Relaxed structures: Pd3In

Films of Pd3In with (111) faces were cut to different thicknesses. Each has the bulk's composition, and bare surfaces. The in-plane lattice was held at the bulk's, and all atoms relaxed.

Pd3In (Pm-3m), relaxed in LDA (VASP):
{"group": "Pm-3m", "cell": {"a": 3.938}, "sites": [["In", "1a", 0, 0, 0], ["Pd", "3c", 0, 0.5, 0.5]]}

The (111) surface of Pd3In (Pm-3m), 4.5 Å film, relaxed in LDA (VASP):
8
Lattice="5.5687 0 0 -2.7844 4.8227 0 0 0 15.2735" pbc="T T F"
In 0 3.215 6.426
Pd 1.403 0.81 6.558
Pd 4.165 0.81 6.558
Pd 2.784 3.202 6.558
Pd 0 1.62 8.715
Pd -1.381 4.012 8.715
Pd 1.381 4.012 8.715
In 2.784 1.608 8.848

The (111) surface of Pd3In (Pm-3m), 6.8 Å film, relaxed in LDA (VASP):
12
Lattice="5.5687 0 0 -2.7844 4.8227 0 0 0 17.5469" pbc="T T F"
In 0 3.215 6.459
Pd 1.387 0.801 6.557
Pd 4.182 0.801 6.557
Pd 2.784 3.221 6.557
Pd 0 1.608 8.773
In 2.784 1.608 8.773
Pd -1.392 4.019 8.773
Pd 1.392 4.019 8.773
Pd -1.387 2.414 10.99
Pd 1.387 2.414 10.99
Pd 0 4.816 10.99
In 0 0 11.088

The (111) surface of Pd3In (Pm-3m), 9.1 Å film, relaxed in LDA (VASP):
16
Lattice="5.5687 0 0 -2.7844 4.8227 0 0 0 19.8204" pbc="T T F"
In 0 3.215 6.459
Pd 1.387 0.801 6.572
Pd 4.182 0.801 6.572
Pd 2.784 3.221 6.572
Pd 0 1.62 8.784
In 2.784 1.608 8.79
Pd -1.382 4.013 8.784
Pd 1.382 4.013 8.784
In 0 0 11.03
Pd -1.382 2.417 11.036
Pd 1.382 2.417 11.036
Pd 0 4.81 11.036
Pd 1.397 0.807 13.249
Pd 4.171 0.807 13.249
Pd 2.784 3.209 13.249
In 0 3.215 13.361
